Crystal record: AlB5N4P2 (P-6m2)

The starting structure is that of BN (P-6m2), with 1/6 of the B replaced by Al and 1/3 of the N replaced by P in one ordered arrangement.

Method
We optimised the atoms and lattice with plane-wave r2SCAN+rVV10 in our DFT code, keeping the symmetry. We then ran G0W0@HSE06 (VASP) on the result.

Computing times, on virtual CPUs of a shared AMD EPYC server
Method | k-points | One run
r2SCAN+rVV10 (our DFT code) | 12×12×2 | 32 s on 1 CPU
r2SCAN+rVV10 (VASP) | 12×12×2 | not given
rSCAN (GPAW) | 12×12×2 | not given
MS-B86bl (VASP) | 12×12×2 | not given
HSE06 (VASP) | 12×12×2 | not given
G0W0@HSE06 (VASP) | 6×6×1 | not given
evGW0@r2SCAN (VASP) | 6×6×1 | not given
RPA@r2SCAN (VASP) | n/a | not given
One run is the wall time to compute the 12-atom cell from scratch, at fixed geometry with those k-points, plus any analysis of its bands, orbitals and charges, which differs between methods. HSE06 (VASP) takes its exact exchange from every second k-point along each axis. The RPA's time for a cell covers about twenty starts of its program, on the primitive cell and several k-meshes, which count as one run.

A machine-learned potential finds that this structure, once disturbed, distorts and gains at least 478 meV per atom. The G0W0@HSE06 gap is rough, as its basis and k-mesh aren't fully converged. The formation energy's elemental references include orthorhombic P.

Structure
The crystal is hexagonal (P-6m2). Its primitive cell in JSON:
{"lattice_angstrom": [[2.8629, 0.0, 0.0], [-1.4314, 2.4793, 0.0], [0.0, 0.0, 20.2643]], "species": ["B", "B", "B", "B", "B", "N", "N", "N", "N", "Al", "P", "P"], "fractional": [[0.6667, 0.3333, 0.8452], [0.6667, 0.3333, 0.1548], [0.0, 0.0, 0.3451], [0.6667, 0.3333, 0.5], [0.0, 0.0, 0.6549], [0.0, 0.0, 0.8453], [0.3333, 0.6667, 0.0], [0.0, 0.0, 0.1547], [0.0, 0.0, 0.5], [0.0, 0.0, 0.0], [0.3333, 0.6667, 0.3221], [0.3333, 0.6667, 0.6779]]}

Properties
Method | Band gap (eV) | Formation energy (eV/atom) | Volume per atom (Å³) | Harmonic-mean electron mass (m_e)
r2SCAN+rVV10 | 1.05 | −0.127 | 11.99 | 0.391
G0W0@HSE06 | 1.82 | n/a | n/a | n/a

In r2SCAN+rVV10 the gap is indirect; the conduction edge is mainly B p. In VASP, r2SCAN+rVV10 gives a formation energy of −0.168 eV/atom. The self-consistent evGW0@r2SCAN in the program VASP gives a band gap of 1.73 eV. The tight-binding model GFN1-xTB disagrees on the band gap, giving 0.00 eV.

Stability
At 0 K, rVV10 in our DFT code finds a vibration that is very soft or unstable. The RPA's numerical error is about 5 meV per atom in a crystal with a clear gap and 15 in one without, or at times three times that, so it doesn't resolve smaller differences. In RPA@r2SCAN (VASP), at the r2SCAN+rVV10 geometry, this crystal's formation energy from the elements is −0.070 eV/atom.